Relaxed structures: Ti3Sn12S15PSe14

A second P atom was put on Se sites at different distances from the first, in P-doped TiSn4S5Se5. All runs used one cell of 45 atoms, in which the atoms and the lattice relaxed.

Ti3Sn12S15PSe14 (P31m), relaxed in r2SCAN+D3(BJ):
{"group": "P31m", "cell": {"a": 6.391, "c": 30.005}, "sites": [["P", "1a", 0, 0, 0.547], ["S", "1a", 0, 0, 0.359], ["S", "1a", 0, 0, 0.747], ["S", "2b", "1/3", "2/3", 0.3593], ["S", "2b", "1/3", "2/3", 0.7472], ["S", "3c", 0, 0.656, 0.6476], ["S", "3c", 0, 0.6667, 0.0493], ["S", "3c", 0, 0.667, 0.8439], ["Se", "1a", 0, 0, 0.1517], ["Se", "1a", 0, 0, 0.947], ["Se", "2b", "1/3", "2/3", 0.1517], ["Se", "2b", "1/3", "2/3", 0.5435], ["Se", "2b", "1/3", "2/3", 0.947], ["Se", "3c", 0, 0.6666, 0.2594], ["Se", "3c", 0, 0.6686, 0.4502], ["Sn", "3c", 0, 0.3249, 0.5986], ["Sn", "3c", 0, 0.3333, 0.0005], ["Sn", "3c", 0, 0.3333, 0.2055], ["Sn", "3c", 0, 0.3334, 0.7953], ["Ti", "3c", 0, 0.3331, 0.4001]]}

Ti3Sn12S15PSe14 (P31m), relaxed in rVV10:
{"group": "P31m", "cell": {"a": 6.542, "c": 29.46}, "sites": [["P", "1a", 0, 0, 0.5469], ["S", "1a", 0, 0, 0.3597], ["S", "1a", 0, 0, 0.7443], ["S", "2b", "1/3", "2/3", 0.3603], ["S", "2b", "1/3", "2/3", 0.7446], ["S", "3c", 0, 0.6558, 0.6504], ["S", "3c", 0, 0.6666, 0.0505], ["S", "3c", 0, 0.6671, 0.845], ["Se", "1a", 0, 0, 0.1486], ["Se", "1a", 0, 0, 0.944], ["Se", "2b", "1/3", "2/3", 0.1486], ["Se", "2b", "1/3", "2/3", 0.5426], ["Se", "2b", "1/3", "2/3", 0.944], ["Se", "3c", 0, 0.6666, 0.261], ["Se", "3c", 0, 0.6699, 0.4529], ["Sn", "3c", 0, 0.3253, 0.5995], ["Sn", "3c", 0, 0.3333, 0.7945], ["Sn", "3c", 0, 0.3333, 0.9997], ["Sn", "3c", 0, 0.3333, 0.2046], ["Ti", "3c", 0, 0.3323, 0.4007]]}

Ti3Sn12S15P2Se13 (Cm), close pair, relaxed in r2SCAN+D3(BJ):
{"group": "Cm", "cell": {"a": 6.425, "b": 11.124, "c": 29.39, "beta": 91.48}, "sites": [["P", "2a", 0.0494, 0, 0.4532], ["P", "2a", 0.123, 0.5, 0.5401], ["S", "2a", 0.0038, 0, 0.05], ["S", "2a", 0.1369, 0.5, 0.7424], ["S", "2a", 0.2042, 0.5, 0.3641], ["S", "2a", 0.4661, 0.5, 0.6415], ["S", "2a", 0.4817, 0.5, 0.8408], ["S", "4b", 0.0037, 0.3333, 0.05], ["S", "4b", 0.1368, 0.1665, 0.7424], ["S", "4b", 0.2072, 0.1735, 0.3671], ["S", "4b", 0.4626, 0.1688, 0.6422], ["S", "4b", 0.4818, 0.1667, 0.8408], ["Se", "2a", 0.0285, 0, 0.2639], ["Se", "2a", 0.1582, 0.5, 0.9459], ["Se", "2a", 0.1818, 0.5, 0.1544], ["Se", "4b", 0.0279, 0.3332, 0.264], ["Se", "4b", 0.0519, 0.3464, 0.458], ["Se", "4b", 0.1238, 0.165, 0.538], ["Se", "4b", 0.1582, 0.1667, 0.9459], ["Se", "4b", 0.1817, 0.1667, 0.1543], ["Sn", "2a", 0.3022, 0, 0.5921], ["Sn", "2a", 0.3093, 0, 0.7915], ["Sn", "2a", 0.3313, 0, 0.0005], ["Sn", "2a", 0.3548, 0, 0.209], ["Sn", "4b", 0.2938, 0.3339, 0.5921], ["Sn", "4b", 0.3094, 0.3334, 0.7914], ["Sn", "4b", 0.3313, "1/3", 0.0005], ["Sn", "4b", 0.3549, 0.3333, 0.2091], ["Ti", "2a", 0.3525, 0, 0.4053], ["Ti", "4b", 0.383, 0.3478, 0.4069]]}

Ti3Sn12S15P2Se13 (Cm), close pair, relaxed in rVV10:
{"group": "Cm", "cell": {"a": 6.571, "b": 11.376, "c": 29.055, "beta": 91.53}, "sites": [["P", "2a", 0.0423, 0, 0.4576], ["P", "2a", 0.1162, 0.5, 0.5474], ["S", "2a", 0.0333, 0, 0.2583], ["S", "2a", 0.1623, 0.5, 0.949], ["S", "2a", 0.1881, 0.5, 0.1566], ["S", "2a", 0.1991, 0.5, 0.3532], ["S", "2a", 0.462, 0.5, 0.6378], ["S", "4b", 0.0333, 0.3335, 0.2582], ["S", "4b", 0.1623, 0.1666, 0.949], ["S", "4b", 0.1879, 0.1667, 0.1566], ["S", "4b", 0.205, 0.1691, 0.3526], ["S", "4b", 0.4584, 0.1736, 0.6345], ["Se", "2a", 0.0085, 0, 0.0567], ["Se", "2a", 0.136, 0.5, 0.7365], ["Se", "2a", 0.4834, 0.5, 0.85], ["Se", "4b", 0.0085, 0.3333, 0.0567], ["Se", "4b", 0.0432, 0.335, 0.4609], ["Se", "4b", 0.1131, 0.1545, 0.5428], ["Se", "4b", 0.1369, 0.1668, 0.7364], ["Se", "4b", 0.4835, 0.1668, 0.85], ["Sn", "2a", 0.3101, 0, 0.7934], ["Sn", "2a", 0.335, 0, 0.0002], ["Sn", "2a", 0.3606, 0, 0.2076], ["Sn", "2a", 0.3631, 0, 0.4045], ["Sn", "4b", 0.31, 0.3333, 0.7933], ["Sn", "4b", 0.3351, 0.3333, 0.0002], ["Sn", "4b", 0.3606, 0.3334, 0.2076], ["Sn", "4b", 0.3721, 0.334, 0.4041], ["Ti", "2a", 0.3171, 0, 0.596], ["Ti", "4b", 0.2816, 0.3499, 0.595]]}

Ti3Sn12S15P2Se13 (Cm), far pair, spin-polarized, relaxed in r2SCAN+D3(BJ):
{"group": "Cm", "cell": {"a": 6.369, "b": 11.032, "c": 30.063, "beta": 90.0}, "sites": [["P", "2a", 0.0003, 0, 0.4536], ["P", "2a", 0.3329, 0, 0.741], ["S", "2a", 0.0004, 0, 0.2533], ["S", "2a", 0.0009, 0, 0.6418], ["S", "2a", 0.3329, 0, 0.9503], ["S", "2a", 0.3334, 0, 0.1563], ["S", "2a", 0.344, 0, 0.3527], ["S", "4b", 0.0005, 0.3333, 0.2531], ["S", "4b", 0.3285, 0.3281, 0.3527], ["S", "4b", 0.3329, 0.3333, 0.9505], ["S", "4b", 0.3339, 0.3335, 0.1563], ["S", "4b", 0.4997, 0.1663, 0.6416], ["Se", "2a", 0.3316, 0, 0.5505], ["Se", "2a", 0.4905, 0.5, 0.8479], ["Se", "2a", 0.4998, 0.5, 0.0529], ["Se", "4b", 0.0003, 0.3333, 0.4569], ["Se", "4b", 0.0042, 0.3288, 0.8479], ["Se", "4b", 0.3329, 0.3333, 0.7382], ["Se", "4b", 0.3344, 0.3343, 0.5506], ["Se", "4b", 0.4996, 0.1666, 0.0529], ["Sn", "2a", 0.1571, 0.5, 0.7928], ["Sn", "2a", 0.1663, 0.5, 0.9993], ["Sn", "2a", 0.1671, 0.5, 0.2049], ["Sn", "2a", 0.1755, 0.5, 0.4017], ["Sn", "4b", 0.1627, 0.1624, 0.4017], ["Sn", "4b", 0.1663, 0.1667, 0.9993], ["Sn", "4b", 0.1671, 0.1667, 0.2049], ["Sn", "4b", 0.1709, 0.1621, 0.7928], ["Ti", "2a", 0.1669, 0.5, 0.6007], ["Ti", "4b", 0.1665, 0.1665, 0.6007]]}

Ti3Sn12S15P2Se13 (Cm), far pair, spin-polarized, relaxed in rVV10:
{"group": "Cm", "cell": {"a": 6.514, "b": 11.282, "c": 29.617, "beta": 90.01}, "sites": [["P", "2a", 0.0004, 0, 0.2589], ["P", "2a", 0.3329, 0, 0.5468], ["S", "2a", 0.0003, 0, 0.8453], ["S", "2a", 0.0004, 0, 0.0508], ["S", "2a", 0.3325, 0, 0.3587], ["S", "2a", 0.3331, 0, 0.7447], ["S", "2a", 0.4888, 0.5, 0.6507], ["S", "4b", 0.0004, 0.3333, 0.0504], ["S", "4b", 0.005, 0.3279, 0.6507], ["S", "4b", 0.333, 0.3333, 0.7451], ["S", "4b", 0.3336, 0.3337, 0.3591], ["S", "4b", 0.4996, 0.1664, 0.8453], ["Se", "2a", 0.0025, 0, 0.4516], ["Se", "2a", 0.3334, 0, 0.9442], ["Se", "2a", 0.3434, 0, 0.1483], ["Se", "4b", 0.0005, "1/3", 0.2625], ["Se", "4b", 0.3288, 0.3284, 0.1483], ["Se", "4b", 0.3329, 0.3334, 0.5427], ["Se", "4b", 0.3338, 0.3335, 0.9442], ["Se", "4b", 0.4989, 0.1654, 0.4516], ["Sn", "2a", 0.1578, 0.5, 0.5999], ["Sn", "2a", 0.1664, 0.5, 0.7949], ["Sn", "2a", 0.167, 0.5, 0.9999], ["Sn", "2a", 0.1764, 0.5, 0.2057], ["Sn", "4b", 0.1623, 0.162, 0.2057], ["Sn", "4b", 0.1664, 0.1667, 0.7949], ["Sn", "4b", 0.167, 0.1667, 0.9999], ["Sn", "4b", 0.1705, 0.1624, 0.5999], ["Ti", "2a", 0.166, 0.5, 0.3997], ["Ti", "4b", 0.1666, 0.1663, 0.3997]]}
